Relaxed structures: Ga5AlAs4Sb2

One point defect at a time was put into Ga5AlAs4Sb2: Ga vacancy (site 4 of 5); As vacancy (site 2 of 4). The perfect cell has 24 atoms. Its lattice was held, and the atoms relaxed.

Ga5AlAs4Sb2 (P1), relaxed in PBEsol (GPAW):
24
Lattice="-0.0001 -8.2521 -0.0003 -2.3794 -4.1258 6.7465 -8.3317 2.0627 -6.748" pbc="T T T"
Al -8.31 -6.189 -6.618
Al -8.31 -2.063 -6.618
Ga -5.832 -6.189 -3.408
Ga -5.832 -2.063 -3.408
As -3.556 -6.189 -2.529
Sb -7.128 -4.126 -2.534
As -3.556 -2.063 -2.529
Sb -7.128 0 -2.534
Ga -3.601 -6.19 -0.015
Ga -3.601 -2.064 -0.015
Ga -7.142 -8.252 0.086
Ga -7.142 -4.126 0.086
As -4.768 -8.252 0.841
As -1.21 -6.188 0.788
As -4.768 -4.126 0.842
As -1.21 -2.062 0.788
As -8.308 -10.315 0.882
As -8.308 -6.188 0.883
Ga -1.208 -6.19 3.236
Ga -1.208 -2.064 3.236
Ga -4.848 -8.252 3.339
Ga -4.848 -4.126 3.339
Sb -2.407 -8.252 4.235
Sb -2.407 -4.126 4.236

Ga5AlAs4Sb2 (P1), relaxed in LDA (CP2K):
24
Lattice="0 -8.1637 0 -2.3558 -4.0818 6.6778 -8.2483 2.0409 -6.6789" pbc="T T T"
Al -8.227 -6.122 -6.552
Al -8.227 -2.041 -6.552
Ga -5.77 -6.123 -3.374
Ga -5.77 -2.041 -3.374
As -3.523 -6.122 -2.504
Sb -7.054 -4.081 -2.508
As -3.523 -2.041 -2.504
Sb -7.054 0.001 -2.508
Ga -3.566 -6.124 -0.014
Ga -3.566 -2.042 -0.014
Ga -7.068 -8.164 0.087
Ga -7.068 -4.082 0.087
As -4.722 -8.164 0.835
As -1.2 -6.122 0.783
As -4.722 -4.082 0.835
As -1.2 -2.04 0.783
As -8.221 -10.204 0.877
As -8.221 -6.122 0.877
Ga -1.195 -6.123 3.202
Ga -1.195 -2.041 3.202
Ga -4.802 -8.164 3.304
Ga -4.802 -4.082 3.304
Sb -2.384 -8.164 4.19
Sb -2.384 -4.082 4.19

A neutral Ga vacancy (site 4 of 5) in Ga5AlAs4Sb2 (P1), 24-atom cell, relaxed in r2SCAN (VASP):
23
Lattice="0 -8.2471 0 -2.3696 -4.1236 6.7377 -8.3245 2.0618 -6.7485" pbc="T T T"
Al -8.308 -6.223 -6.594
Al -8.334 -2.026 -6.594
Ga -5.801 -6.184 -3.42
Ga -5.741 -2.068 -3.412
Sb -7.119 -8.257 -2.509
As -3.536 -6.178 -2.518
Sb -7.131 -4.116 -2.512
As -3.541 -2.053 -2.433
Ga -3.652 -6.179 0.026
Ga -7.073 -8.238 0.143
Ga -7.08 -4.148 0.145
As -1.265 -2.055 0.726
As -4.725 -8.303 0.81
As -1.216 -6.189 0.769
As -4.738 -4.061 0.818
As -8.278 -10.307 0.875
As -8.315 -6.199 0.883
Ga -1.197 -2.067 3.119
Ga -1.215 -6.186 3.2
Ga -4.886 -8.208 3.278
Ga -4.883 -4.149 3.286
Sb -2.407 -8.268 4.222
Sb -2.411 -4.105 4.223

A neutral Ga vacancy (site 4 of 5) in Ga5AlAs4Sb2 (P1), 24-atom cell, relaxed in PBEsol (GPAW):
23
Lattice="-0.0001 -8.2521 -0.0003 -2.3794 -4.1258 6.7465 -8.3317 2.0627 -6.748" pbc="T T T"
Al -8.333 -6.247 -6.583
Al -8.347 -2.002 -6.576
Ga -5.797 -6.192 -3.413
Ga -5.722 -2.068 -3.388
As -3.516 -6.183 -2.513
Sb -7.138 -4.118 -2.504
Sb -7.14 -0.014 -2.51
As -3.525 -2.058 -2.334
Ga -3.684 -6.188 0.042
Ga -7.069 -8.242 0.153
Ga -7.063 -4.145 0.162
As -1.387 -2.055 0.668
As -4.69 -8.38 0.784
As -1.225 -6.19 0.757
As -4.693 -3.999 0.797
As -8.302 -10.316 0.871
As -8.321 -6.195 0.895
Ga -1.197 -2.065 3.097
Ga -1.219 -6.19 3.212
Ga -4.907 -8.19 3.267
Ga -4.907 -4.179 3.278
Sb -2.424 -8.278 4.232
Sb -2.424 -4.098 4.229

A neutral Ga vacancy (site 4 of 5) in Ga5AlAs4Sb2 (P1), 24-atom cell, relaxed in LDA (CP2K):
23
Lattice="0 -8.1637 0 -2.3558 -4.0818 6.6778 -8.2483 2.0409 -6.6789" pbc="T T T"
Al -8.254 -6.182 -6.517
Al -8.264 -1.979 -6.511
Ga -5.739 -6.126 -3.38
Ga -5.665 -2.045 -3.357
As -3.485 -6.117 -2.489
Sb -7.063 -4.073 -2.481
Sb -7.066 -0.014 -2.487
As -3.495 -2.035 -2.314
Ga -3.644 -6.121 0.042
Ga -6.995 -8.155 0.149
Ga -6.988 -4.097 0.159
As -1.378 -2.036 0.672
As -4.642 -8.293 0.777
As -1.213 -6.123 0.755
As -4.644 -3.953 0.79
As -8.217 -10.205 0.864
As -8.231 -6.127 0.885
Ga -1.189 -2.044 3.073
Ga -4.859 -8.104 3.236
Ga -1.205 -6.124 3.181
Ga -4.858 -4.132 3.245
Sb -2.403 -8.187 4.188
Sb -2.403 -4.058 4.185

A neutral As vacancy (site 2 of 4) in Ga5AlAs4Sb2 (P1), 24-atom cell, relaxed in r2SCAN (VASP):
23
Lattice="0 -8.2471 0 -2.3696 -4.1236 6.7377 -8.3245 2.0618 -6.7485" pbc="T T T"
Al -8.334 -6.179 -6.637
Al -8.255 -2.078 -6.606
Ga -5.005 -2.004 -3.481
Ga -5.941 -6.175 -3.403
Sb -6.952 -3.89 -2.67
As -3.634 -6.182 -2.58
Sb -6.998 -0.192 -2.638
Ga -3.57 -6.195 -0.08
Ga -7.153 -4.083 -0.065
Ga -7.144 -8.275 -0.029
Ga -3.594 -2.079 0.522
As -8.317 -10.31 0.85
As -4.79 -8.219 0.844
As -8.188 -6.172 0.83
As -1.206 -6.174 0.795
As -4.819 -4.173 0.819
As -1.17 -2.082 0.879
Ga -1.155 -6.125 3.247
Ga -5.219 -4.293 3.314
Ga -1.271 -2.142 3.341
Ga -5.08 -8.089 3.367
Sb -2.447 -8.197 4.219
Sb -2.654 -4.212 4.203

A neutral As vacancy (site 2 of 4) in Ga5AlAs4Sb2 (P1), 24-atom cell, relaxed in PBEsol (GPAW):
23
Lattice="-0.0001 -8.2521 -0.0003 -2.3794 -4.1258 6.7465 -8.3317 2.0627 -6.748" pbc="T T T"
Al -8.335 -6.18 -6.642
Al -8.258 -2.081 -6.601
Ga -4.968 -2.028 -3.475
Ga -5.962 -6.189 -3.388
Sb -6.96 -3.876 -2.675
Sb -7.008 -0.235 -2.655
As -3.629 -6.176 -2.586
Ga -3.576 -6.196 -0.082
Ga -7.175 -4.089 -0.072
Ga -7.156 -8.286 -0.047
Ga -3.603 -2.078 0.522
As -8.198 -6.186 0.842
As -1.21 -6.177 0.797
As -4.835 -4.183 0.825
As -8.331 -10.317 0.862
As -4.803 -8.212 0.854
As -1.166 -2.081 0.88
Ga -1.158 -6.122 3.262
Ga -5.23 -4.301 3.33
Ga -5.096 -8.058 3.386
Ga -1.286 -2.137 3.355
Sb -2.466 -8.191 4.233
Sb -2.669 -4.21 4.211

A neutral As vacancy (site 2 of 4) in Ga5AlAs4Sb2 (P1), 24-atom cell, relaxed in LDA (CP2K):
23
Lattice="0 -8.1637 0 -2.3558 -4.0818 6.6778 -8.2483 2.0409 -6.6789" pbc="T T T"
Al -8.254 -6.113 -6.574
Al -8.175 -2.058 -6.534
Ga -5.896 -6.123 -3.361
Ga -4.908 -2.009 -3.429
As -3.598 -6.111 -2.555
Sb -6.89 -3.843 -2.641
Sb -6.938 -0.225 -2.626
Ga -3.546 -6.127 -0.076
Ga -7.099 -4.049 -0.064
Ga -7.082 -8.192 -0.044
Ga -3.569 -2.055 0.494
As -4.756 -8.126 0.844
As -8.112 -6.118 0.843
As -1.202 -6.111 0.791
As -4.788 -4.134 0.822
As -8.243 -10.205 0.852
As -1.161 -2.059 0.869
Ga -1.148 -6.058 3.226
Ga -5.047 -7.981 3.347
Ga -5.178 -4.254 3.299
Ga -1.275 -2.113 3.312
Sb -2.442 -8.105 4.189
Sb -2.639 -4.164 4.168
